WAg2Ni (Pmmm)

WAg2Ni was derived from WPt2Ni (Pmmm) by replacing Pt by Ag.

The geometry is from r2SCAN (our DFT code, 500 eV cutoff) under symmetry constraints. Values from the hybrid HSE06 (our DFT code) follow a separate relaxation.

Computing times, on virtual CPUs of a shared AMD EPYC server
Method | k-points | One run
r2SCAN (our DFT code) | 13×9×7 | 56 s on 1 CPU
r2SCAN (VASP) | 13×9×7 | not given
r2SCAN (our DFT code, second run) | 13×9×7 | 34 s on 1 CPU
HSE06 (our DFT code) | 11×7×6 | 50 s on 4 CPUs
HSEsol+SOC (our DFT code) | 11×7×6 | 1.7 min on 12 CPUs
PBEsol+DMFT (w2dynamics) | 16×10×8 | not given
One run is the wall time to compute the 4-atom cell from scratch, at fixed geometry with those k-points, plus any analysis of its bands, orbitals and charges, which differs between methods. DMFT's k-points and times are for primitive cells, which can have fewer atoms, and one run covers its bands and all the iterations of its loop.

A machine-learned potential finds that this structure, once disturbed, distorts and gains at least 87 meV per atom. The properties listed below are for a state with no moment on Ni. The plasma energy is the unscreened one, from the bands' slopes on the Fermi surface, which was sampled on a fine grid of its own, and not on the k-mesh. It is not the plasmon's energy, which is shifted by transitions between bands. Among metals that have been measured, Drude fits to optical data mostly come within 10% of such values for simple and noble metals. They are up to about 40% lower for transition metals and their compounds, and lower still for strongly correlated ones. The mean over directions is a root mean square. Spin-orbit coupling can matter with W: in tests on metals with 5d elements, it lowered the plasma energy by 5% typically and 17% at most. The product ρλ of resistivity and mean free path follows from the Fermi surface alone, which was sampled on a fine grid of its own, and not on the k-mesh. It assumes one mean free path λ for all electrons, and gives neither ρ nor λ by itself. The smaller it is, the less resistivity a thin film's or wire's surfaces add. As a guide to real films it is rough: among metals that have been measured, fits to resistivity against thickness match it for some, and are larger for most, at times tenfold. The mean over directions is a harmonic one. Spin-orbit coupling can matter with W: in tests on W and Pt, it raised ρλ by 10 to 25%. HSE06 tends to make a metal's bands too wide and its moments too large, so a GGA is often nearer to measurement.

The crystal is orthorhombic, Pmmm (No. 47), with a = 2.659 Å, b = 4.305 Å, c = 5.257 Å. Its sites are Ni 1c (0, 0, 1/2); W 1a (0, 0, 0); Ag 2t (1/2, 1/2, 0.253).

Formation energy (eV/atom): r2SCAN gives 0.666, HSE06 gives 0.760
Volume per atom (Å³): r2SCAN gives 15.05, HSE06 gives 15.11
Drude plasma energy (mean over directions), in eV: r2SCAN gives 4.68
Resistivity times mean free path, ρλ (mean over directions), in 10⁻¹⁶ Ω m²: r2SCAN gives 9.83

It has no band gap in r2SCAN, and the states at the Fermi level are mainly W d and Ni d. It has none in HSE06 or HSEsol+SOC either. Dynamical mean-field theory (PBEsol+DMFT in w2dynamics; U = 8.5 eV and J = 0.93 eV on Ni d) describes the paramagnet at 600 K. Such results depend on U and J. The paramagnet is a Fermi liquid. It has a mass enhancement of 1.3 and no large unscreened d moment.

At 0 K, PBEsol in our DFT code finds it unstable against strain. In r2SCAN it is unstable against its elements.